C32H40N2O2 (P-1)

C32H40N2O2 was derived from C32H40N2S2 (P-1) by replacing S by O.

How was it computed?
The geometry is from r2SCAN+D3(BJ) (our DFT code, 500 eV cutoff) under symmetry constraints. Single-point runs followed with the hybrid HSE06+D3(BJ) (VASP).

Computing times, on virtual CPUs of a shared Intel Xeon server
Method | k-points | One run
r2SCAN+D3(BJ) (our DFT code) | 4×2×2 | 2.6 min on 2 CPUs
mBJ (VASP) | 4×2×2 | not given
MS-PBEl (VASP) | 4×2×2 | not given
r2SCANh (VASP) | 2×1×1 | not given
HSE06+D3(BJ) (VASP) | 2×1×1 | not given
One run is the wall time to compute the 76-atom cell from scratch, at fixed geometry with those k-points, plus any analysis of its bands, orbitals and charges, which differs between methods.

The formation energy's elemental references include diamond-cubic C.

What does the calculation predict?
Method | Band gap (eV) | Formation energy (eV/atom) | Volume per atom (Å³) | Harmonic-mean electron mass (m_e)
r2SCAN+D3(BJ) | 2.09 | −0.154 | 8.58 | 1.737
HSE06+D3(BJ) | 2.67 | n/a | n/a | n/a

In r2SCAN+D3(BJ) the gap is indirect; the valence edge is mainly C p; the conduction edge is mainly C p. The machine-learned potential MACE-MPA-0+D3(BJ) has no result, as its relaxation didn't settle in 90 steps.

What is known of its stability?
At 0 K, r2SCAN+D3(BJ) finds almost no stiffness against one strain.

Where are the atoms?
The crystal is triclinic (P-1). Its primitive cell in extended XYZ format, in Å:
76
Lattice="5.822 0.1887 -0.1062 1.6165 10.7865 0.2586 0.8119 5.2557 10.5561" pbc="T T T"
H 3.57 12.159 10.254
H 4.681 4.071 0.455
H 3.968 6.706 2.12
H 4.282 9.525 8.588
H 4.464 5.645 4.116
H 3.786 10.586 6.592
H 4.708 4.878 6.428
H 3.543 11.353 4.28
H 0.779 3.206 6.165
H 7.471 13.025 4.543
H 4.311 13.182 8.171
H 3.94 3.049 2.538
H 3.566 14.648 8.749
H 4.684 1.583 1.959
H 6.57 14.222 8.399
H 1.68 2.009 2.309
H 4.213 4.946 8.641
H 4.037 11.285 2.068
H 5.745 13.099 10.43
H 2.505 3.132 0.278
H 4.045 9.28 0.349
H 4.206 6.95 10.36
H 7.881 14.389 10.531
H 0.37 1.842 0.177
H 6.189 10.562 0.464
H 2.061 5.669 10.245
H 5.476 9.418 2.568
H 2.775 6.813 8.141
H 6.292 7.953 2.048
H 1.958 8.278 8.66
H 2.637 9.007 2.081
H 5.613 7.224 8.627
H 1.831 10.445 2.669
H 6.419 5.786 8.039
H 7.046 9.462 4.678
H 1.204 6.769 6.031
H 2.967 9.151 4.537
H 5.284 7.08 6.172
H 1.929 7.779 4.172
H 6.321 8.452 6.536
C 1.31 5.55 0.606
C 6.94 10.681 10.103
C 2.432 6.336 0.55
C 5.819 9.895 10.158
C 3.059 6.22 1.809
C 5.191 10.011 8.9
C 2.286 5.377 2.57
C 5.964 10.854 8.138
C 2.443 4.893 3.927
C 5.808 11.338 6.782
C 3.64 5.142 4.606
C 4.61 11.088 6.103
C 3.779 4.696 5.906
C 4.471 11.535 4.802
C 2.739 4.002 6.52
C 5.511 12.229 4.189
C 1.6 3.782 5.743
C 6.65 12.449 4.965
C 4.431 14.271 8.19
C 3.82 1.96 2.518
C 5.707 14.644 8.927
C 2.543 1.587 1.782
C 5.754 14.193 10.378
C 2.496 2.038 0.33
C 6.183 9.468 0.526
C 2.068 6.763 10.182
C 6.325 9.047 1.98
C 1.926 7.184 8.729
C 1.805 9.35 2.704
C 6.445 6.881 8.004
C 1.996 8.867 4.129
C 6.254 7.364 6.579
N 1.434 4.206 4.492
N 6.817 12.025 6.216
O 1.204 4.967 1.838
O 7.046 11.264 8.871